FeTaO2S2 (P2/m)

FeTaO2S2 was modelled from FeTaO2Se2 (Cmmm; itself made from VO2 by substitution) by replacing Se by S.

Structure relaxed by PBEsol in the program VASP. Also run on that structure: LAK (VASP). Relaxed separately: the machine-learned potential PET-OMat-S.

Computing times, on virtual CPUs of a shared Intel Xeon server
Method | k-points | One run
PBEsol (VASP) | 11×6×3 | 3.2 min on 6 CPUs
LAK (VASP) | 11×6×3 | 6.5 min on 12 CPUs
PET-OMat-S | n/a | under 1 s on 1 CPU
One run is the wall time to compute the 12-atom cell from scratch, at fixed geometry with those k-points, plus any analysis of its bands, orbitals and charges, which differs between methods.

A machine-learned potential finds that this structure, once disturbed, distorts and gains at least 69 meV per atom. The formation energy's elemental references include the S8 molecule. The density of states is a broadened average over interpolated bands, and can be 20% or more from the value at the Fermi level itself. Bulk FeTaO2S2 was computed with one antiparallel order, which can lower its symmetry. At its relaxed geometry under PBEsol, the parallel order ends about 25 meV per magnetic atom higher, and no other order was tried.

Property | Method and value
Formation energy (eV/atom) | PBEsol gives −1.348
Volume per atom (Å³) | PBEsol gives 14.50, PET-OMat-S gives 15.30
Bulk modulus (GPa) | PET-OMat-S gives 111
Density of states within 0.4 eV of E_F (states/eV per atom) | PBEsol gives 0.55, LAK gives 0.27

It has no band gap in PBEsol, and the states at the Fermi level are mainly Fe d.

At 0 K, PET-OMat-S finds it unstable, with imaginary vibration in a supercell of 48 atoms (down to 28i cm⁻¹).

The crystal is monoclinic (P2/m). Its primitive cell in fractional coordinates:
a, b, c = 3.085, 5.386, 10.592 Å; α, β, γ = 98.54°, 90°, 90°
O 0.5 0.824 0.4069
O 0.5 0.176 0.0931
O 0.5 0.8239 0.9069
O 0.5 0.1761 0.5931
Fe 0.5 0.5 0.25
Fe 0.5 0.5 0.75
S 0 0.6876 0.1465
S 0 0.3124 0.3535
S 0 0.6878 0.6465
S 0 0.3122 0.8535
Ta 0 0 0
Ta 0 0 0.5